Relaxed structures: Cu14InGa

One point defect at a time was put into Cu14InGa: In-on-Cu antisite (site 1 of 5); Ga-on-Cu antisite (site 2 of 5); Cu vacancy (site 3 of 5). The perfect cell has 32 atoms. Its lattice was held, and the atoms relaxed.

Cu14InGa (P4/mmm), relaxed in r2SCAN (VASP):
{"group": "P4/mmm", "cell": {"a": 5.236, "c": 7.158}, "sites": [["Cu", "1a", 0, 0, 0], ["Cu", "1c", 0.5, 0.5, 0], ["Cu", "2e", 0, 0.5, 0.5], ["Cu", "2f", 0, 0.5, 0], ["Cu", "8r", 0.2549, 0.2549, 0.239], ["Ga", "1d", 0.5, 0.5, 0.5], ["In", "1b", 0, 0, 0.5]]}

Cu14InGa (P4/mmm), relaxed in PBEsol (GPAW):
{"group": "P4/mmm", "cell": {"a": 5.221, "c": 7.163}, "sites": [["Cu", "1a", 0, 0, 0], ["Cu", "1c", 0.5, 0.5, 0], ["Cu", "2e", 0, 0.5, 0.5], ["Cu", "2f", 0, 0.5, 0], ["Cu", "8r", 0.2543, 0.2543, 0.2395], ["Ga", "1d", 0.5, 0.5, 0.5], ["In", "1b", 0, 0, 0.5]]}

A neutral In-on-Cu antisite (site 1 of 5) in Cu14InGa (P4/mmm), 32-atom cell, relaxed in r2SCAN (VASP):
{"group": "I4/mmm", "cell": {"a": 7.404, "c": 14.316}, "sites": [["Cu", "2b", 0, 0, 0.5], ["Cu", "4c", 0, 0.5, 0], ["Cu", "8f", 0.25, 0.25, 0.25], ["Cu", "8h", 0.2445, 0.2445, 0.5], ["Cu", "16n", 0, 0.2517, 0.3797], ["Cu", "16n", 0, 0.2656, 0.1234], ["Ga", "4d", 0, 0.5, 0.25], ["In", "2a", 0, 0, 0], ["In", "4e", 0, 0, 0.248]]}

A neutral In-on-Cu antisite (site 1 of 5) in Cu14InGa (P4/mmm), 32-atom cell, relaxed in PBEsol (GPAW):
{"group": "I4/mmm", "cell": {"a": 7.384, "c": 14.326}, "sites": [["Cu", "2b", 0, 0, 0.5], ["Cu", "4c", 0, 0.5, 0], ["Cu", "8f", 0.25, 0.25, 0.25], ["Cu", "8h", 0.2449, 0.2449, 0.5], ["Cu", "16n", 0, 0.2514, 0.3796], ["Cu", "16n", 0, 0.2642, 0.1234], ["Ga", "4d", 0, 0.5, 0.25], ["In", "2a", 0, 0, 0], ["In", "4e", 0, 0, 0.2483]]}

A neutral Ga-on-Cu antisite (site 2 of 5) in Cu14InGa (P4/mmm), 32-atom cell, relaxed in r2SCAN (VASP):
{"group": "I4/mmm", "cell": {"a": 7.404, "c": 14.316}, "sites": [["Cu", "2b", 0, 0, 0.5], ["Cu", "4c", 0, 0.5, 0], ["Cu", "8f", 0.25, 0.25, 0.25], ["Cu", "8h", 0.2489, 0.2489, 0.5], ["Cu", "16n", 0, 0.2451, 0.3806], ["Cu", "16n", 0, 0.2466, 0.1207], ["Ga", "2a", 0, 0, 0], ["Ga", "4e", 0, 0, 0.2514], ["In", "4d", 0, 0.5, 0.25]]}

A neutral Ga-on-Cu antisite (site 2 of 5) in Cu14InGa (P4/mmm), 32-atom cell, relaxed in PBEsol (GPAW):
{"group": "I4/mmm", "cell": {"a": 7.384, "c": 14.326}, "sites": [["Cu", "2b", 0, 0, 0.5], ["Cu", "4c", 0, 0.5, 0], ["Cu", "8f", 0.25, 0.25, 0.25], ["Cu", "8h", 0.2488, 0.2488, 0.5], ["Cu", "16n", 0, 0.2456, 0.3803], ["Cu", "16n", 0, 0.2474, 0.1209], ["Ga", "2a", 0, 0, 0], ["Ga", "4e", 0, 0, 0.2512], ["In", "4d", 0, 0.5, 0.25]]}

A neutral Cu vacancy (site 3 of 5) in Cu14InGa (P4/mmm), 32-atom cell, relaxed in r2SCAN (VASP):
{"group": "Fmmm", "cell": {"a": 10.471, "b": 10.471, "c": 14.316}, "sites": [["Cu", "4b", 0, 0, 0.5], ["Cu", "8c", 0, 0.25, 0.25], ["Cu", "8d", 0.25, 0, 0.25], ["Cu", "8e", 0.25, 0.25, 0], ["Cu", "8f", 0.25, 0.25, 0.25], ["Cu", "8i", 0, 0, 0.2511], ["Cu", "32p", 0.1221, 0.1287, 0.1323], ["Cu", "32p", 0.123, 0.1261, 0.3714], ["Ga", "8h", 0, 0.2455, 0], ["In", "8g", 0.2355, 0, 0]]}

A neutral Cu vacancy (site 3 of 5) in Cu14InGa (P4/mmm), 32-atom cell, relaxed in PBEsol (GPAW):
{"group": "Fmmm", "cell": {"a": 10.442, "b": 10.442, "c": 14.326}, "sites": [["Cu", "4b", 0, 0, 0.5], ["Cu", "8c", 0, 0.25, 0.25], ["Cu", "8d", 0.25, 0, 0.25], ["Cu", "8e", 0.25, 0.25, 0], ["Cu", "8f", 0.25, 0.25, 0.25], ["Cu", "8i", 0, 0, 0.2514], ["Cu", "32p", 0.1223, 0.128, 0.1321], ["Cu", "32p", 0.1234, 0.126, 0.3717], ["Ga", "8h", 0, 0.2441, 0], ["In", "8g", 0.2357, 0, 0]]}
